Co3Nb2O8 (C2/c)

The starting structure is that of Zn3Ta2O8 (C2/c), with Zn replaced by Co, and Ta replaced by Nb.

Method
VASP relaxed the atoms and the lattice in PBE+U, with PBE PAW potentials (O, Co, Nb_pv), a 520 eV cutoff, Gaussian smearing of 0.05 eV, U = 3.32 eV on Co d and 4×4×3 k-points along the computed cell's own vectors. r2SCAN was run once at that geometry, with no U, from the same starting spins. The spins are collinear and spin–orbit coupling is left out, so no moment has an orbital part. An atom's moment is the part within a sphere round it, so the atoms' moments needn't add up to the cell's. In a test, such moments on V to Ni lay typically 0.2 to 0.4 μB from measured ordered moments. In a test, a search of spin orders like the one below ended with antiparallel spins for three in four known antiferromagnets, and with parallel ones for seven in eight ferromagnets.

Computing times, on virtual CPUs of a shared server
Method | k-points | Work | Runs | Total CPU time
PBE+U (VASP) | 4×4×3 | 1 cell of 26 atoms, relaxed | 7 | 6.2 h
r2SCAN (VASP) | 4×4×3 | 1 cell of 26 atoms, fixed geometry | 1 | 1.7 h
A total includes any relaxation, mostly from another method's geometry, and further runs for band edges, spin states, other properties or references, whose cells and meshes can differ.

The PBE+U formation energy is against the pure elements, each relaxed by the same method but with no U on Co. It includes the fitted corrections of Wang et al. (2021) that the Materials Project uses: −0.687 eV for each O and −1.638 eV for each Co. In a test on known compounds, such values lay typically 0.05 eV per atom from measured enthalpies, and over 0.18 in one case of ten. It doesn't show whether the crystal is stable against other compounds.

Structure
The crystal is monoclinic (C2/c). Its 26-atom cell in JSON:
{"lattice_angstrom": [[4.5218, -4.2448, 0.006], [4.5218, 4.2448, 0.006], [-4.2473, 0.0, 8.6957]], "species": ["O", "O", "O", "O", "O", "O", "O", "O", "O", "O", "O", "O", "O", "O", "O", "O", "Co", "Co", "Co", "Co", "Co", "Co", "Nb", "Nb", "Nb", "Nb"], "fractional": [[0.4287, 0.1812, 0.1447], [0.8188, 0.5713, 0.3553], [0.5713, 0.8188, 0.8553], [0.1812, 0.4287, 0.6447], [0.5893, 0.3122, 0.9142], [0.6878, 0.4107, 0.5858], [0.4107, 0.6878, 0.0858], [0.3122, 0.5893, 0.4142], [0.7137, 0.9809, 0.6459], [0.0191, 0.2863, 0.8541], [0.8637, 0.0635, 0.3949], [0.9365, 0.1363, 0.1051], [0.1363, 0.9365, 0.6051], [0.0635, 0.8637, 0.8949], [0.9809, 0.7137, 0.1459], [0.2863, 0.0191, 0.3541], [0.2376, 0.7624, 0.75], [0.7624, 0.2376, 0.25], [0.6385, 0.6745, 0.4995], [0.3255, 0.3615, 0.0005], [0.3615, 0.3255, 0.5005], [0.6745, 0.6385, 0.9995], [0.7744, 0.0525, 0.869], [0.9475, 0.2256, 0.631], [0.2256, 0.9475, 0.131], [0.0525, 0.7744, 0.369]]}

Spin moments in μB, in the same order of atoms:
PBE+U: −0.01 −0.01 0.01 0.01 0.00 0.00 0.00 0.00 0.03 0.03 −0.03 −0.03 0.03 0.03 −0.03 −0.03 2.67 −2.67 2.67 2.67 −2.67 −2.67 0.02 0.02 −0.02 −0.02
r2SCAN: 0.00 0.00 0.00 0.00 −0.01 −0.01 0.01 0.01 0.04 0.04 −0.04 −0.04 0.04 0.04 −0.04 −0.04 2.61 −2.61 2.61 2.61 −2.61 −2.61 0.02 0.02 −0.02 −0.02

Results
Property | Method and value
Net spin moment of the 26-atom cell | PBE+U gives 0.00 μB, r2SCAN gives 0.00 μB
Formation energy | PBE+U gives −2.244 eV/atom
Volume | PBE+U gives 12.85 Å³ per atom

In PBE+U the state given has antiparallel spins that cancel, and a gap at the computed k-points. Its spins started with sizes of 4 μB on Co. The crystal was first relaxed from a start with parallel spins, and two other patterns of signs were then tried at that geometry. The lower lay 16 meV per atom of Co below the first state, so it was relaxed in its turn and is the one given. The first had parallel spins, with a net moment of 18.00 μB for this cell. An order that wasn't tried may lie lower. The relaxation kept the symmetry of the atoms and their starting spins. Any distortions of under 0.02 Å were then averaged out.